Relaxed structures: CoNbO4

Films of CoNbO4 with (100) faces were cut to different thicknesses. Each has the bulk's composition, and bare surfaces. The in-plane lattice was held at the bulk's, and all atoms relaxed.

CoNbO4 (C2/m), relaxed in PBEsol (Quantum ESPRESSO):
{"group": "C2/m", "cell": {"a": 12.088, "b": 3.779, "c": 6.415, "beta": 107.82}, "sites": [["Co", "4i", 0.2038, 0, 0.8269], ["Nb", "4i", 0.1046, 0, 0.2357], ["O", "4i", 0.0575, 0, 0.8625], ["O", "4i", 0.1428, 0.5, 0.198], ["O", "4i", 0.144, 0, 0.5282], ["O", "4i", 0.2374, 0.5, 0.8631]]}

The (100) surface of CoNbO4 (C2/m), 5.8 Å film, relaxed in PBEsol (Quantum ESPRESSO):
12
Lattice="3.7786 0 0 0 6.4139 0 0 0 17.4319" pbc="T T F"
O 0 6.224 6.604
O 0 3.007 6.738
Nb 0 1.376 7.551
Co 0 4.757 7.872
O 1.889 1.354 8.249
O 1.889 4.759 8.291
O 0 6.219 9.141
O 0 3.21 9.183
Co 1.889 6.221 9.56
Nb 1.889 3.188 9.881
O 1.889 1.558 10.694
O 1.889 4.754 10.828

The (100) surface of CoNbO4 (C2/m), 11.5 Å film, relaxed in PBEsol (Quantum ESPRESSO):
24
Lattice="3.7786 0 0 0 6.4139 0 0 0 23.1862" pbc="T T F"
O 0 6.201 6.472
O 0 3.148 6.97
Nb 0 1.348 7.437
O 1.889 1.288 7.967
Co 0 4.843 8
O 1.889 4.884 8.482
O 0 0.049 9.086
Co 1.889 0.128 9.459
O 0 3.704 9.609
O 1.889 1.741 10.305
Nb 1.889 3.529 10.27
O 1.889 5.546 10.994
O 1.889 3.583 12.193
O 1.889 0.973 12.881
Nb 1.889 5.6 12.916
O 0 5.425 13.578
Co 1.889 2.586 13.727
O 0 2.665 14.1
O 1.889 4.245 14.704
O 1.889 1.426 15.219
Co 0 4.286 15.186
Nb 0 1.366 15.75
O 0 5.98 16.216
O 0 2.928 16.714

The (100) surface of CoNbO4 (C2/m), 17.3 Å film, relaxed in PBEsol (Quantum ESPRESSO):
36
Lattice="3.7786 0 0 0 6.4139 0 0 0 28.9404" pbc="T T F"
O 0 0.792 5.392
Nb 0 1.231 7.037
O 0 3.102 7.126
O 1.889 0.727 7.496
Co 0 4.486 8.219
O 1.889 4.647 8.57
O 0 6.278 8.815
Co 1.889 0.021 9.224
O 1.889 1.727 9.899
O 0 3.84 9.952
Nb 1.889 3.452 10.391
O 1.889 5.662 10.934
O 1.889 3.46 12.254
Nb 1.889 5.691 12.795
O 0 5.301 13.232
O 1.889 1.007 13.25
Co 1.889 2.7 13.941
O 0 2.808 14.326
O 1.889 4.47 14.614
Co 0 4.579 14.999
O 1.889 1.978 15.708
O 0 6.272 15.69
Nb 0 1.588 16.146
O 0 3.819 16.686
O 0 1.617 18.007
Nb 0 3.827 18.55
O 1.889 3.439 18.988
O 0 5.552 19.042
Co 0 0.844 19.716
O 1.889 1.001 20.125
O 0 2.632 20.371
Co 1.889 2.793 20.721
O 0 0.138 21.445
O 1.889 4.177 21.815
Nb 1.889 6.048 21.903
O 1.889 0.073 23.548
